Relaxed structures: In5Sb4Bi

Films of In5Sb4Bi with (11-20) faces were cut to different thicknesses. Each has the bulk's composition, and bare surfaces. Indices refer to the conventional cell of the ordered crystal (R3m). On the cubic axes of the simpler crystal in which Sb and Bi aren't told apart, (11-20) is of the type {110}. The in-plane lattice was held at the bulk's, and all atoms relaxed.

The (11-20) surface of In5Sb4Bi (R3m), 4.6 Å film, relaxed in PBEsol (VASP):
20
Lattice="19.0981 0 0 -1.1291 7.9635 0 0 0 15.3218" pbc="T T F"
Bi 0.158 6.579 6.052
Sb 12.534 0.196 6.204
Sb 4.672 1.853 6.203
Sb 15.899 3.35 6.2
Sb 8.036 5.014 6.203
In 2.647 7.376 7.311
In 14.988 0.948 7.366
In 7.127 2.607 7.357
In 18.349 4.147 7.354
In 10.493 5.756 7.362
In 18.914 0.165 7.968
In 11.057 1.774 7.96
In 3.211 3.394 8.011
In 14.423 4.93 7.955
In 6.562 6.589 7.965
Sb 8.6 1.032 9.119
Sb 11.969 4.178 9.118
Sb 4.107 5.835 9.119
Sb 15.334 7.332 9.122
Bi 0.722 2.597 9.27

The (11-20) surface of In5Sb4Bi (R3m), 7.0 Å film, relaxed in PBEsol (VASP):
30
Lattice="19.0981 0 0 -1.1291 7.9635 0 0 0 17.6437" pbc="T T F"
Bi -0.05 6.83 6.138
Sb 12.309 0.43 6.246
Sb 4.504 2.034 6.238
Sb 15.643 3.604 6.248
Sb 7.823 5.222 6.244
In 18.32 4.15 6.949
In 14.966 0.973 6.994
In 7.159 2.587 6.984
In 10.479 5.768 6.992
In 2.671 7.363 6.966
Sb 8.62 1.007 8.822
In 11.465 1.356 8.822
Bi 0.765 2.564 8.822
In 3.692 2.95 8.822
Sb 11.956 4.189 8.822
In 14.806 4.531 8.822
Sb 4.132 5.795 8.822
In 6.978 6.14 8.822
Sb 15.323 7.358 8.822
In -0.908 7.63 8.822
In 14.966 0.973 10.65
In 7.159 2.587 10.66
In 18.32 4.15 10.695
In 10.479 5.768 10.651
In 2.671 7.363 10.678
Sb 12.309 0.43 11.397
Sb 4.504 2.034 11.406
Sb 15.643 3.604 11.395
Sb 7.823 5.222 11.4
Bi -0.05 6.83 11.506

The (11-20) surface of In5Sb4Bi (R3m), 9.3 Å film, relaxed in PBEsol (VASP):
40
Lattice="19.0981 0 0 -1.1291 7.9635 0 0 0 19.9655" pbc="T T F"
Bi -0.009 6.784 6.016
Sb 12.31 0.407 6.214
Sb 4.511 2.018 6.206
Sb 15.66 3.587 6.213
Sb 7.858 5.197 6.209
In 14.897 1.032 7.134
In 7.096 2.645 7.135
In 18.274 4.216 7.081
In 10.444 5.811 7.142
In 2.609 7.413 7.095
In -1.043 7.808 8.534
In 11.353 1.462 8.667
In 3.554 3.068 8.658
In 14.72 4.642 8.671
In 6.876 6.254 8.652
Sb 8.548 1.075 8.947
Sb 11.912 4.244 8.945
Sb 4.071 5.862 8.927
Sb 15.259 7.428 8.921
Bi 0.677 2.662 8.982
Sb 12.477 0.262 11.021
Sb 4.636 1.88 11.039
Sb 15.823 3.446 11.044
Sb 7.984 5.057 11.019
Bi 0.113 6.644 10.983
In 15.285 0.66 11.295
In 7.441 2.273 11.313
In 10.788 5.444 11.299
In 2.989 7.05 11.308
In -0.479 3.826 11.432
In 11.008 1.83 12.823
In 14.333 5.014 12.832
In 6.531 6.627 12.83
In 18.839 0.234 12.885
In 3.173 3.431 12.871
Sb 8.422 1.215 13.756
Sb 11.745 4.389 13.752
Sb 3.946 6 13.76
Sb 15.095 7.569 13.752
Bi 0.555 2.802 13.95
